Relaxed structures from a DFT study of Ca on Hf's site in HfO2 (P21/c)

They can include metastable forms and reference structures, such as a clean host or a free molecule. Learned potentials proposed many of the starting structures, and made any amorphous part.

A periodic cell (CaHf23O48, charge -2), relaxed in r2SCAN:
72
Lattice="5.9776 -5.1817 -5.2301 5.9776 5.1817 -5.2301 3.3847 0 10.4407" pbc="T T T"
O 8.444 0.838 -7.028
Hf 10.216 -0.2 -6.779
Hf 7.321 -2.82 -6.295
Hf 7.287 2.383 -6.318
O 9.039 -1.701 -6.081
O 10.864 1.225 -5.319
O 6.144 3.826 -5.234
O 11.354 -1.257 -5.108
O 6.23 -1.249 -5.118
O 8.07 -3.347 -4.475
O 8.034 1.736 -4.424
Hf 9.744 -2.368 -4.174
Hf 9.784 2.801 -4.143
Hf 6.87 0.214 -3.715
Hf 11.978 0.215 -3.699
O 8.612 -0.83 -3.433
O 5.294 1.291 -2.755
O 10.404 1.341 -2.722
O 5.188 -3.773 -2.642
O 5.827 -1.327 -2.511
O 10.896 -1.323 -2.493
O 5.683 3.744 -2.466
O 2.507 0.849 -1.817
O 7.609 0.872 -1.812
O 12.708 0.853 -1.804
O 7.666 -4.278 -1.674
Hf 4.228 -0.236 -1.546
Hf 9.326 -0.213 -1.53
Hf 14.453 -0.215 -1.538
Hf 6.439 -2.836 -1.097
Hf 6.418 2.365 -1.095
O 3.051 -1.741 -0.823
O 8.157 -1.706 -0.805
O 8.147 3.441 -0.812
O 4.869 1.244 -0.134
O 9.973 1.258 -0.121
O 5.36 -1.255 0.099
O 10.467 -1.248 0.11
O 7.173 1.724 0.816
O 12.276 1.745 0.809
O 7.156 -3.42 0.859
Hf 8.901 -2.377 1.078
Hf 8.892 2.81 1.068
Ca 0.89 0.164 1.515
Hf 5.999 0.205 1.526
Hf 11.118 0.221 1.519
O 12.837 -0.839 1.747
O 7.744 -0.847 1.787
O 7.727 4.321 1.789
O 2.765 -0.914 1.853
O 9.564 -3.864 2.454
O 4.452 1.345 2.483
O 9.534 1.346 2.486
O 5.039 -1.344 2.736
O 10.031 -1.34 2.712
O 10.054 3.847 2.678
O 6.754 0.872 3.416
Hf 3.335 -0.22 3.679
Hf 8.467 -0.227 3.691
Hf 5.586 -2.803 4.135
Hf 5.566 2.375 4.125
O 7.29 -1.713 4.408
O 7.236 3.481 4.395
O 9.034 -3.86 5
O 9.109 1.227 5.094
O 4.023 1.265 5.11
O 4.483 -1.255 5.322
O 6.322 1.72 6.02
Hf 8.07 -2.413 6.304
Hf 8.034 2.813 6.286
Hf 5.153 0.208 6.729
O 6.877 -0.881 7.008

A periodic cell (CaHf23O48), relaxed in r2SCAN:
72
Lattice="5.9776 -5.1817 -5.2301 5.9776 5.1817 -5.2301 3.3847 0 10.4407" pbc="T T T"
O 8.41 0.785 -7.005
Hf 10.148 -0.251 -6.727
Hf 7.275 2.372 -6.334
O 8.937 -1.861 -5.881
O 10.85 1.232 -5.337
O 6.105 3.775 -5.26
O 6.276 -1.294 -5.123
O 11.315 -1.261 -5.087
O 8.008 1.766 -4.434
Hf 9.762 2.782 -4.172
Hf 9.82 -2.333 -4.037
Hf 6.874 0.225 -3.727
Hf 11.998 0.23 -3.734
O 8.667 -0.734 -3.468
O 7.97 -3.255 -3.358
O 5.281 1.294 -2.742
O 10.453 1.354 -2.738
O 5.189 -3.815 -2.616
O 5.788 -1.293 -2.53
O 10.901 -1.323 -2.495
O 5.646 3.753 -2.437
O 7.896 -3.992 -2.037
O 12.792 0.929 -1.897
O 2.443 0.854 -1.754
O 7.621 0.929 -1.842
Hf 14.457 -0.242 -1.557
Hf 4.184 -0.21 -1.543
Hf 9.319 -0.17 -1.544
Hf 6.365 -2.757 -1.152
Hf 6.404 2.367 -1.099
O 3.043 -1.755 -0.842
O 8.106 -1.636 -0.836
O 8.101 3.579 -0.82
O 4.837 1.255 -0.103
O 10.001 1.28 -0.146
O 5.366 -1.275 0.072
O 10.44 -1.255 0.091
O 7.244 -3.579 0.603
O 7.204 1.701 0.758
O 12.346 1.666 0.775
Hf 8.877 -2.383 0.984
Hf 8.895 2.819 1.046
Ca 0.825 0.042 1.478
Hf 6.035 0.206 1.49
Hf 11.118 0.218 1.5
O 2.806 -0.881 1.819
O 7.705 -0.927 1.791
O 7.696 4.261 1.823
O 12.763 -0.941 1.853
O 9.544 -3.849 2.395
O 4.53 1.333 2.487
O 9.541 1.338 2.453
O 5.056 -1.334 2.744
O 10.001 -1.337 2.664
O 10.04 3.848 2.662
O 6.799 0.901 3.379
Hf 3.48 -0.276 3.637
Hf 8.453 -0.218 3.683
Hf 10.585 -2.757 3.977
Hf 5.63 -2.82 4.13
Hf 5.586 2.37 4.132
O 7.316 -1.705 4.445
O 7.188 3.546 4.449
O 9.179 -3.86 5.002
O 4.03 1.237 5.061
O 9.1 1.197 5.093
O 4.509 -1.278 5.309
O 6.318 1.687 6.011
Hf 8.086 -2.409 6.321
Hf 8.01 2.789 6.301
Hf 5.142 0.187 6.72
O 6.852 -0.896 7.022

A periodic cell (CaHf23O48, charge +2), relaxed in r2SCAN:
72
Lattice="5.9776 -5.1817 -5.2301 5.9776 5.1817 -5.2301 3.3847 0 10.4407" pbc="T T T"
O 8.423 0.806 -7.009
Hf 10.151 -0.247 -6.739
Hf 7.262 2.371 -6.334
O 8.941 -1.838 -5.878
O 10.814 1.245 -5.303
O 6.101 3.766 -5.26
O 6.271 -1.297 -5.126
O 11.343 -1.244 -5.111
O 8.025 1.716 -4.412
Hf 9.912 -2.346 -4.081
Hf 9.746 2.779 -4.137
Hf 6.832 0.199 -3.722
Hf 12.009 0.234 -3.73
O 8.024 -3.261 -3.446
O 8.613 -0.847 -3.423
O 5.285 1.278 -2.736
O 10.435 1.335 -2.725
O 5.21 -3.826 -2.591
O 5.777 -1.308 -2.53
O 10.914 -1.317 -2.512
O 5.643 3.743 -2.453
O 7.961 -3.78 -2.113
O 12.806 0.952 -1.915
O 7.643 0.916 -1.845
O 2.453 0.87 -1.745
Hf 14.463 -0.234 -1.556
Hf 4.175 -0.197 -1.538
Hf 9.351 -0.17 -1.532
Hf 6.28 -2.744 -1.098
Hf 6.422 2.372 -1.119
O 3.018 -1.735 -0.799
O 8.064 -1.623 -0.825
O 8.103 3.597 -0.835
O 4.851 1.27 -0.108
O 10.007 1.278 -0.137
O 5.341 -1.269 0.084
O 10.422 -1.266 0.078
O 7.262 -3.616 0.555
O 7.218 1.691 0.74
O 12.354 1.651 0.772
Hf 8.889 -2.412 0.995
Hf 8.908 2.81 1.051
Ca 0.787 0.037 1.472
Hf 6.047 0.207 1.488
Hf 11.11 0.209 1.499
O 7.688 -0.96 1.785
O 7.694 4.247 1.825
O 12.753 -0.95 1.856
O 2.761 -0.858 1.851
O 9.547 -3.858 2.4
O 4.544 1.329 2.479
O 9.539 1.332 2.458
O 5.035 -1.337 2.74
O 9.998 -1.337 2.658
O 10.043 3.846 2.664
O 6.814 0.911 3.365
Hf 3.513 -0.258 3.655
Hf 8.463 -0.213 3.683
Hf 10.579 -2.747 3.98
Hf 5.63 -2.82 4.135
Hf 5.595 2.375 4.127
O 7.302 -1.685 4.456
O 7.178 3.564 4.458
O 9.176 -3.856 5.008
O 4.024 1.246 5.054
O 9.102 1.192 5.102
O 4.508 -1.272 5.305
O 6.321 1.671 6.003
Hf 8.082 -2.421 6.318
Hf 8.008 2.779 6.301
Hf 5.138 0.18 6.725
O 6.837 -0.914 7.042

A periodic cell (CaHf23O48, charge +1, atomic moments summing to 0.9 μB), relaxed in r2SCAN:
72
Lattice="5.9776 -5.1817 -5.2301 5.9776 5.1817 -5.2301 3.3847 0 10.4407" pbc="T T T"
O 8.413 0.79 -7.006
Hf 10.145 -0.248 -6.739
Hf 7.27 2.367 -6.335
O 8.946 -1.853 -5.878
O 10.821 1.239 -5.312
O 6.105 3.768 -5.258
O 6.274 -1.297 -5.123
O 11.342 -1.246 -5.106
O 8.015 1.729 -4.415
Hf 9.91 -2.344 -4.085
Hf 9.739 2.784 -4.147
Hf 6.831 0.214 -3.726
Hf 12.01 0.236 -3.727
O 7.994 -3.218 -3.373
O 8.624 -0.83 -3.439
O 5.279 1.287 -2.74
O 10.434 1.336 -2.73
O 5.211 -3.82 -2.598
O 5.777 -1.301 -2.528
O 10.908 -1.319 -2.509
O 5.649 3.749 -2.449
O 7.945 -3.854 -2.086
O 12.8 0.941 -1.908
O 7.633 0.91 -1.849
O 2.443 0.86 -1.747
Hf 14.46 -0.241 -1.558
Hf 4.165 -0.207 -1.542
Hf 9.335 -0.176 -1.529
Hf 6.296 -2.739 -1.103
Hf 6.428 2.366 -1.119
O 3.03 -1.753 -0.816
O 8.077 -1.635 -0.829
O 8.11 3.588 -0.838
O 4.849 1.263 -0.111
O 10.003 1.275 -0.139
O 5.345 -1.27 0.084
O 10.428 -1.262 0.082
O 7.252 -3.599 0.573
O 7.209 1.702 0.746
O 12.35 1.658 0.775
Hf 8.883 -2.398 0.991
Hf 8.899 2.818 1.049
Ca 0.801 0.036 1.468
Hf 6.051 0.206 1.489
Hf 11.115 0.214 1.502
O 7.7 -0.942 1.786
O 2.786 -0.845 1.833
O 7.699 4.258 1.823
O 12.761 -0.941 1.854
O 9.545 -3.853 2.395
O 4.538 1.332 2.475
O 9.538 1.337 2.456
O 5.046 -1.343 2.741
O 10 -1.335 2.658
O 10.043 3.846 2.665
O 6.801 0.899 3.372
Hf 3.513 -0.275 3.649
Hf 8.452 -0.22 3.682
Hf 10.586 -2.747 3.972
Hf 5.634 -2.825 4.136
Hf 5.597 2.373 4.13
O 7.311 -1.701 4.451
O 7.185 3.555 4.452
O 9.189 -3.857 5.008
O 4.024 1.24 5.051
O 9.096 1.192 5.097
O 4.512 -1.276 5.309
O 6.312 1.684 6.007
Hf 8.076 -2.411 6.318
Hf 8.001 2.786 6.299
Hf 5.142 0.184 6.723
O 6.845 -0.901 7.033

A periodic cell (CaHf47O96, charge -2), relaxed in r2SCAN:
144
Lattice="-4.249 10.3634 -5.2171 -4.249 -10.3634 -5.2171 -6.8419 0 10.4537" pbc="T T T"
Ca -7.616 0.163 -8.922
O -8.807 -1.445 -7.662
O -6.86 -4.314 -7.028
O -6.82 0.895 -6.867
Hf -10.242 -0.207 -6.748
Hf -8.05 -2.822 -6.307
Hf -8.04 2.343 -6.304
O -6.331 -1.741 -6.012
O -6.324 3.477 -6.009
O -4.575 -9.036 -5.428
O -4.49 -3.919 -5.337
O -9.612 1.24 -5.282
O -4.467 1.263 -5.317
O -4.499 6.398 -5.337
O -9.12 -1.261 -5.076
O -7.298 -3.469 -4.396
O -7.322 1.757 -4.353
O -7.307 6.899 -4.413
Hf -5.545 -7.594 -4.125
Hf -10.686 -2.372 -4.126
Hf -5.581 -2.374 -4.138
Hf -5.579 2.802 -4.134
Hf -5.582 7.988 -4.141
Hf -8.455 -4.979 -3.687
Hf -3.352 -4.962 -3.696
Hf -8.476 0.22 -3.68
Hf -3.357 0.219 -3.698
Hf -8.465 5.395 -3.696
Hf -3.354 5.392 -3.703
O -6.743 -6.066 -3.408
O -11.853 -0.87 -3.401
O -6.757 -0.866 -3.414
O -6.75 4.316 -3.411
O -10.028 -3.852 -2.724
O -4.93 -3.847 -2.729
O -10.043 1.336 -2.697
O -4.939 1.325 -2.725
O -4.931 6.463 -2.743
O -5.051 -8.954 -2.619
O -4.406 -6.497 -2.496
O -9.555 -1.34 -2.475
O -4.453 -1.337 -2.497
O -9.543 3.844 -2.49
O -4.443 3.827 -2.493
O -7.723 -4.327 -1.794
O -2.612 -4.303 -1.804
O -12.836 0.858 -1.79
O -7.737 0.853 -1.777
O -2.629 0.866 -1.812
O -7.726 6.047 -1.795
Hf -5.996 -5.415 -1.53
Hf -11.126 -0.226 -1.5
Hf -6.009 -0.218 -1.523
Hf -6.004 4.96 -1.529
Hf -8.897 -2.82 -1.08
Hf -3.798 -2.809 -1.089
Hf -8.904 2.371 -1.069
Hf -3.78 2.37 -1.082
Hf -8.889 7.56 -1.074
O -7.176 -6.916 -0.804
O -12.294 -1.733 -0.794
O -7.18 -1.734 -0.809
O -2.144 -1.689 -0.808
O -7.179 3.449 -0.807
O -2.094 3.482 -0.803
O -7.188 8.644 -0.789
O -10.443 -3.952 -0.116
O -5.368 -3.932 -0.117
O -10.461 1.248 -0.099
O -5.362 1.254 -0.117
O -10.462 6.444 -0.103
O -5.359 6.433 -0.117
O -9.976 -6.45 0.131
O -4.88 -6.436 0.12
O -9.972 -1.266 0.125
O -4.888 -1.255 0.118
O -9.96 3.935 0.12
O -4.876 3.925 0.119
O -8.154 -8.638 0.819
O -13.271 -3.47 0.814
O -8.158 -3.457 0.817
O -8.157 1.722 0.821
O -3.059 1.731 0.813
O -13.242 1.856 0.776
O -8.154 6.899 0.819
Hf -6.433 -7.56 1.094
Hf -11.535 -2.38 1.111
Hf -6.439 -2.376 1.089
Hf -11.567 2.811 1.081
Hf -6.44 2.804 1.087
Hf -9.327 -4.974 1.539
Hf -9.339 0.208 1.549
Hf -4.219 0.216 1.524
Hf -9.332 5.397 1.544
O -7.597 -6.037 1.794
O -7.595 -0.859 1.801
O -2.518 -0.86 1.79
O -7.608 4.31 1.807
O -12.701 4.356 1.807
O -12.569 -0.922 1.879
O -10.893 -3.855 2.508
O -5.776 -3.845 2.494
O -10.88 1.345 2.516
O -5.793 1.338 2.493
O -10.894 6.529 2.51
O -10.412 -6.515 2.741
O -5.301 -1.341 2.728
O -5.3 3.84 2.733
O -10.401 9.034 2.706
O -10.302 -1.345 2.761
O -10.406 3.858 2.751
O -8.573 -4.302 3.418
O -3.511 0.84 3.433
O -8.569 0.874 3.43
O -8.583 6.04 3.427
Hf -11.986 -5.406 3.716
Hf -6.854 -5.389 3.697
Hf -12.008 -0.222 3.702
Hf -6.861 -0.218 3.699
Hf -11.989 4.955 3.712
Hf -6.872 4.959 3.702
Hf -9.754 -2.804 4.148
Hf -9.764 2.369 4.15
Hf -4.645 2.367 4.138
Hf -9.751 -7.998 4.176
Hf -9.783 7.566 4.152
O -8.013 -6.878 4.379
O -8.025 -1.722 4.427
O -8.036 3.455 4.425
O -6.21 1.254 5.102
O -10.938 8.994 5.231
O -10.852 -6.417 5.345
O -5.721 -1.253 5.335
O -10.854 -1.258 5.354
O -10.836 3.91 5.354
O -9.016 -3.449 6.043
O -9.003 1.714 6.04
Hf -7.295 -2.365 6.316
Hf -7.293 2.803 6.323
Hf -5.079 0.216 6.75
O -8.481 -0.871 7.034
O -8.476 4.302 7.039
O -6.638 1.324 7.695
Hf -7.733 -0.218 8.935

A periodic cell (CaHf47O96), relaxed in r2SCAN:
144
Lattice="-4.249 10.3634 -5.2171 -4.249 -10.3634 -5.2171 -6.8419 0 10.4537" pbc="T T T"
Ca -7.659 0.054 -8.954
O -8.816 -1.437 -7.659
O -6.585 1.165 -7.201
O -6.862 -4.274 -7.043
Hf -10.271 -0.207 -6.735
Hf -8.069 -2.81 -6.303
Hf -8.096 2.438 -6.322
O -6.379 -1.608 -6.008
O -6.368 3.536 -5.994
O -4.436 -9.03 -5.408
O -4.501 -3.926 -5.339
O -4.464 1.226 -5.33
O -9.624 1.262 -5.279
O -4.51 6.384 -5.327
O -9.138 -1.252 -5.072
O -7.24 1.601 -4.559
O -7.283 -3.476 -4.431
O -7.323 6.863 -4.418
Hf -5.587 2.786 -4.153
Hf -5.547 -7.581 -4.111
Hf -10.702 -2.358 -4.117
Hf -5.596 -2.358 -4.134
Hf -5.622 7.967 -4.133
Hf -8.467 -4.965 -3.7
Hf -3.353 -4.946 -3.695
Hf -8.483 0.214 -3.688
Hf -3.363 0.213 -3.685
Hf -8.487 5.378 -3.669
Hf -3.381 5.385 -3.711
O -6.765 -6.078 -3.4
O -11.876 -0.857 -3.372
O -6.79 -0.904 -3.374
O -6.802 4.23 -3.376
O -10.039 -3.85 -2.731
O -4.945 -3.822 -2.728
O -10.054 1.323 -2.68
O -4.932 1.326 -2.731
O -4.949 6.454 -2.741
O -5.006 -8.958 -2.6
O -4.444 -6.445 -2.493
O -9.571 -1.333 -2.469
O -4.463 -1.32 -2.498
O -9.584 3.828 -2.454
O -4.446 3.832 -2.493
O -7.73 -4.295 -1.817
O -2.624 -4.282 -1.812
O -7.71 0.914 -1.833
O -2.604 0.891 -1.819
O -7.722 6.051 -1.808
O -12.896 0.866 -1.692
Hf -6.038 -5.391 -1.526
Hf -11.149 -0.212 -1.48
Hf -6.02 -0.219 -1.516
Hf -6.011 4.945 -1.524
Hf -8.907 -2.8 -1.083
Hf -3.826 -2.808 -1.087
Hf -8.911 2.361 -1.053
Hf -3.778 2.374 -1.084
Hf -8.904 7.539 -1.074
O -7.204 -6.879 -0.758
O -12.308 -1.736 -0.793
O -7.203 -1.71 -0.778
O -2.178 -1.68 -0.795
O -7.211 3.469 -0.773
O -2.076 3.488 -0.79
O -7.212 8.652 -0.773
O -12.372 3.335 -0.628
O -10.446 -3.942 -0.126
O -5.386 -3.945 -0.102
O -10.507 1.259 -0.052
O -5.346 1.26 -0.118
O -10.474 6.419 -0.093
O -5.363 6.439 -0.119
O -4.875 -6.466 0.127
O -9.984 -6.439 0.128
O -9.982 -1.265 0.13
O -4.897 -1.262 0.123
O -4.88 3.924 0.117
O -9.999 3.918 0.16
O -8.166 -8.653 0.835
O -13.284 -3.475 0.809
O -8.15 -3.486 0.823
O -8.146 1.693 0.805
O -3.02 1.704 0.795
O -8.159 6.898 0.819
Hf -6.458 -7.581 1.115
Hf -11.549 -2.403 1.086
Hf -6.435 -2.393 1.104
Hf -6.439 2.805 1.091
Hf -11.492 2.834 1.23
Hf -9.327 -4.967 1.528
Hf -9.302 0.19 1.543
Hf -4.221 0.217 1.52
Hf -9.321 5.416 1.552
O -7.591 -0.885 1.817
O -2.525 -0.868 1.805
O -7.623 4.297 1.816
O -12.662 4.433 1.785
O -7.667 -6.124 1.9
O -12.54 -0.902 1.864
O -13.341 1.947 1.987
O -10.885 -3.858 2.5
O -5.818 -3.892 2.523
O -10.809 1.323 2.541
O -5.791 1.327 2.489
O -10.887 6.538 2.522
O -10.456 -6.505 2.709
O -5.291 -1.366 2.729
O -5.303 3.84 2.729
O -10.288 -1.351 2.788
O -10.418 3.841 2.763
O -8.544 0.861 3.437
O -3.505 0.867 3.424
O -8.583 6.037 3.426
O -8.604 -4.376 3.465
Hf -12.027 -5.373 3.71
Hf -11.863 -0.291 3.687
Hf -6.847 -0.228 3.703
Hf -12.014 4.981 3.72
Hf -6.865 4.965 3.693
Hf -6.906 -5.457 3.762
Hf -9.874 -7.931 4.02
Hf -4.656 2.369 4.143
Hf -9.729 -2.835 4.165
Hf -9.745 2.348 4.166
Hf -9.79 7.556 4.15
O -8.013 -1.747 4.426
O -8.046 3.462 4.42
O -6.21 1.252 5.098
O -10.975 8.963 5.219
O -5.724 -1.257 5.346
O -10.82 -6.446 5.351
O -10.841 -1.287 5.352
O -10.857 3.882 5.356
O -9.008 1.701 6.033
O -9.028 -3.433 6.052
Hf -7.295 -2.372 6.321
Hf -7.322 2.816 6.286
Hf -5.096 0.201 6.755
O -8.487 -0.882 7.05
O -8.5 4.304 7.04
O -6.658 1.345 7.67
O -6.163 -1.317 7.928
Hf -7.75 -0.244 8.932

A periodic cell (CaHf23O48), relaxed in HSE06:
72
Lattice="5.9776 -5.1817 -5.2301 5.9776 5.1817 -5.2301 3.3847 0 10.4407" pbc="T T T"
O 8.405 0.777 -7.001
Hf 10.147 -0.252 -6.728
Hf 7.278 2.372 -6.334
O 8.941 -1.871 -5.885
O 10.851 1.233 -5.332
O 6.113 3.787 -5.255
O 6.279 -1.294 -5.128
O 11.312 -1.263 -5.093
O 8.002 1.777 -4.431
Hf 9.76 2.783 -4.17
Hf 9.813 -2.339 -4.04
Hf 6.873 0.223 -3.731
Hf 11.999 0.227 -3.73
O 8.673 -0.728 -3.476
O 7.957 -3.256 -3.316
O 5.28 1.295 -2.735
O 10.457 1.356 -2.732
O 5.197 -3.827 -2.614
O 5.785 -1.296 -2.536
O 10.898 -1.324 -2.498
O 5.656 3.761 -2.451
O 7.895 -3.983 -2.072
O 12.799 0.939 -1.904
O 7.623 0.933 -1.85
O 2.438 0.847 -1.748
Hf 14.46 -0.236 -1.556
Hf 4.184 -0.209 -1.542
Hf 9.318 -0.167 -1.545
Hf 6.367 -2.764 -1.152
Hf 6.403 2.37 -1.102
O 3.051 -1.767 -0.847
O 8.103 -1.636 -0.834
O 8.094 3.586 -0.82
O 4.836 1.255 -0.098
O 10.003 1.279 -0.142
O 5.363 -1.277 0.07
O 10.436 -1.255 0.086
O 7.25 -3.595 0.591
O 7.207 1.692 0.748
O 12.348 1.661 0.774
Hf 8.874 -2.387 0.983
Hf 8.892 2.816 1.043
Ca 0.833 0.046 1.476
Hf 6.031 0.203 1.489
Hf 11.117 0.211 1.5
O 2.801 -0.866 1.807
O 7.699 -0.934 1.798
O 7.69 4.249 1.835
O 12.76 -0.948 1.863
O 9.545 -3.854 2.398
O 4.53 1.335 2.49
O 9.543 1.339 2.456
O 5.046 -1.329 2.744
O 9.996 -1.336 2.656
O 10.039 3.848 2.66
O 6.803 0.909 3.373
Hf 3.47 -0.27 3.636
Hf 8.454 -0.217 3.681
Hf 10.587 -2.753 3.972
Hf 5.63 -2.818 4.131
Hf 5.591 2.375 4.135
O 7.317 -1.703 4.452
O 7.19 3.559 4.463
O 9.195 -3.862 5.014
O 4.032 1.24 5.062
O 9.101 1.2 5.098
O 4.502 -1.277 5.306
O 6.318 1.686 6.012
Hf 8.092 -2.414 6.32
Hf 8.013 2.791 6.301
Hf 5.143 0.184 6.72
O 6.852 -0.899 7.025

A periodic cell (CaHf23O48, charge -2), relaxed in HSE06:
72
Lattice="5.9776 -5.1817 -5.2301 5.9776 5.1817 -5.2301 3.3847 0 10.4407" pbc="T T T"
O 8.443 0.838 -7.028
Hf 10.218 -0.199 -6.782
Hf 7.32 -2.821 -6.292
Hf 7.286 2.385 -6.317
O 9.04 -1.7 -6.078
O 10.864 1.227 -5.316
O 6.144 3.828 -5.232
O 11.35 -1.258 -5.11
O 6.227 -1.25 -5.119
O 8.068 -3.343 -4.471
O 8.034 1.735 -4.427
Hf 9.743 -2.37 -4.173
Hf 9.78 2.804 -4.142
Hf 6.868 0.213 -3.715
Hf 11.978 0.213 -3.7
O 8.613 -0.829 -3.432
O 5.296 1.29 -2.753
O 10.407 1.341 -2.721
O 5.194 -3.776 -2.642
O 5.826 -1.327 -2.511
O 10.893 -1.323 -2.496
O 5.684 3.748 -2.468
O 2.507 0.851 -1.818
O 7.609 0.873 -1.813
O 12.709 0.854 -1.808
O 7.658 -4.287 -1.675
Hf 4.228 -0.236 -1.546
Hf 9.326 -0.212 -1.53
Hf 14.456 -0.214 -1.534
Hf 6.439 -2.838 -1.1
Hf 6.417 2.368 -1.097
O 3.051 -1.74 -0.822
O 8.158 -1.708 -0.805
O 8.148 3.441 -0.81
O 4.871 1.246 -0.133
O 9.976 1.258 -0.12
O 5.358 -1.256 0.098
O 10.464 -1.25 0.108
O 7.172 1.724 0.812
O 12.275 1.743 0.807
O 7.154 -3.419 0.856
Hf 8.901 -2.38 1.078
Hf 8.893 2.809 1.068
Ca 0.89 0.162 1.513
Hf 6 0.204 1.525
Hf 11.118 0.219 1.52
O 12.836 -0.841 1.749
O 7.745 -0.847 1.787
O 7.728 4.32 1.792
O 2.763 -0.912 1.853
O 9.566 -3.864 2.456
O 4.454 1.343 2.485
O 9.536 1.346 2.487
O 5.037 -1.342 2.734
O 10.03 -1.341 2.711
O 10.052 3.848 2.675
O 6.756 0.874 3.413
Hf 3.332 -0.22 3.676
Hf 8.469 -0.226 3.691
Hf 5.588 -2.801 4.135
Hf 5.566 2.375 4.125
O 7.29 -1.71 4.412
O 7.236 3.481 4.397
O 9.04 -3.861 5.007
O 9.111 1.227 5.095
O 4.024 1.265 5.109
O 4.481 -1.255 5.319
O 6.323 1.72 6.017
Hf 8.07 -2.416 6.306
Hf 8.039 2.814 6.287
Hf 5.152 0.208 6.729
O 6.876 -0.881 7.011

A periodic cell (CaHf23O48, charge -1, net moment 1 μB), relaxed in HSE06:
72
Lattice="5.9776 -5.1817 -5.2301 5.9776 5.1817 -5.2301 3.3847 0 10.4407" pbc="T T T"
O 8.445 0.838 -7.024
Hf 10.219 -0.219 -6.805
Hf 7.316 -2.817 -6.287
Hf 7.27 2.385 -6.333
O 9.04 -1.705 -6.081
O 10.867 1.213 -5.334
O 6.16 3.835 -5.223
O 6.201 -1.253 -5.125
O 11.354 -1.259 -5.121
O 8.06 -3.336 -4.455
O 8.014 1.77 -4.405
Hf 9.74 -2.362 -4.17
Hf 9.817 2.678 -4.239
Hf 6.855 0.203 -3.71
Hf 11.999 0.187 -3.697
O 8.618 -0.807 -3.445
O 5.208 -3.784 -2.651
O 5.292 1.289 -2.749
O 10.426 1.341 -2.729
O 5.831 -1.328 -2.521
O 10.898 -1.312 -2.497
O 5.709 3.747 -2.487
O 2.507 0.843 -1.797
O 7.604 0.866 -1.809
O 12.711 0.851 -1.804
O 7.642 -4.321 -1.674
Hf 4.233 -0.238 -1.544
Hf 9.32 -0.214 -1.532
Hf 14.466 -0.211 -1.528
Hf 6.452 -2.826 -1.116
Hf 6.422 2.37 -1.1
O 3.042 -1.748 -0.821
O 8.169 -1.727 -0.818
O 8.161 3.446 -0.827
O 4.871 1.245 -0.126
O 9.967 1.255 -0.121
O 5.367 -1.272 0.086
O 10.455 -1.25 0.116
O 7.144 -3.42 0.848
O 7.17 1.736 0.811
O 12.267 1.729 0.795
Hf 8.887 -2.37 1.094
Hf 8.9 2.804 1.07
Ca 0.905 0.167 1.512
Hf 5.982 0.242 1.507
Hf 11.11 0.207 1.528
O 12.833 -0.849 1.749
O 2.972 -0.863 1.845
O 7.696 -0.857 1.793
O 7.745 4.324 1.786
O 9.566 -3.857 2.471
O 9.523 1.338 2.487
O 4.437 1.366 2.512
O 4.887 -1.302 2.702
O 10.005 -1.332 2.717
O 10.052 3.843 2.679
O 6.724 0.869 3.407
Hf 8.441 -0.221 3.692
Hf 3.338 -0.15 3.806
Hf 5.569 2.396 4.135
Hf 5.577 -2.835 4.16
O 7.245 -1.704 4.4
O 7.249 3.477 4.391
O 9.043 -3.866 5.02
O 9.113 1.227 5.096
O 4.018 1.284 5.145
O 4.49 -1.243 5.333
O 6.327 1.717 6.019
Hf 8.065 -2.423 6.305
Hf 8.04 2.809 6.282
Hf 5.167 0.214 6.757
O 6.878 -0.891 7.023

A periodic cell (CaHf23O48, charge +2), relaxed in HSE06:
72
Lattice="5.9776 -5.1817 -5.2301 5.9776 5.1817 -5.2301 3.3847 0 10.4407" pbc="T T T"
O 8.421 0.801 -7.018
Hf 10.146 -0.252 -6.751
Hf 7.267 2.362 -6.334
O 8.964 -1.842 -5.871
O 10.773 1.246 -5.268
O 6.103 3.771 -5.253
O 6.268 -1.297 -5.13
O 11.382 -1.229 -5.137
O 7.999 1.717 -4.393
Hf 10.001 -2.341 -4.141
Hf 9.69 2.802 -4.106
Hf 6.809 0.195 -3.727
Hf 12.019 0.243 -3.715
O 7.996 -3.073 -3.359
O 8.568 -0.984 -3.392
O 5.291 1.276 -2.744
O 10.416 1.318 -2.707
O 5.256 -3.843 -2.572
O 5.753 -1.315 -2.52
O 10.926 -1.305 -2.531
O 5.659 3.746 -2.471
O 7.99 -3.535 -2.171
O 7.645 0.869 -1.856
O 12.828 0.976 -1.939
O 2.447 0.87 -1.752
Hf 14.468 -0.24 -1.555
Hf 4.153 -0.201 -1.54
Hf 9.354 -0.191 -1.53
Hf 6.462 2.363 -1.147
Hf 6.197 -2.726 -1.039
O 8.063 -1.708 -0.869
O 3.019 -1.746 -0.782
O 8.132 3.583 -0.847
O 4.869 1.274 -0.124
O 10.01 1.258 -0.127
O 5.309 -1.257 0.106
O 10.396 -1.281 0.069
O 7.26 -3.647 0.514
O 7.207 1.703 0.73
O 12.372 1.624 0.765
Hf 8.883 -2.437 0.999
Hf 8.9 2.809 1.058
Ca 0.784 0.026 1.457
Hf 6.058 0.21 1.488
Hf 11.106 0.202 1.504
O 7.688 -0.968 1.757
O 7.697 4.244 1.839
O 12.741 -0.972 1.877
O 2.768 -0.764 1.864
O 9.551 -3.86 2.398
O 4.535 1.339 2.466
O 9.537 1.327 2.461
O 5.026 -1.359 2.746
O 9.985 -1.34 2.651
O 10.041 3.842 2.669
O 6.802 0.9 3.355
Hf 3.551 -0.282 3.678
Hf 8.451 -0.221 3.678
Hf 10.599 -2.734 3.97
Hf 5.635 -2.839 4.145
Hf 5.604 2.377 4.125
O 7.303 -1.693 4.466
O 7.17 3.58 4.471
O 9.225 -3.853 5.025
O 4.021 1.237 5.045
O 9.094 1.189 5.096
O 4.522 -1.291 5.317
O 6.315 1.667 5.988
Hf 8.077 -2.418 6.314
Hf 8.001 2.783 6.297
Hf 5.149 0.174 6.725
O 6.835 -0.92 7.05
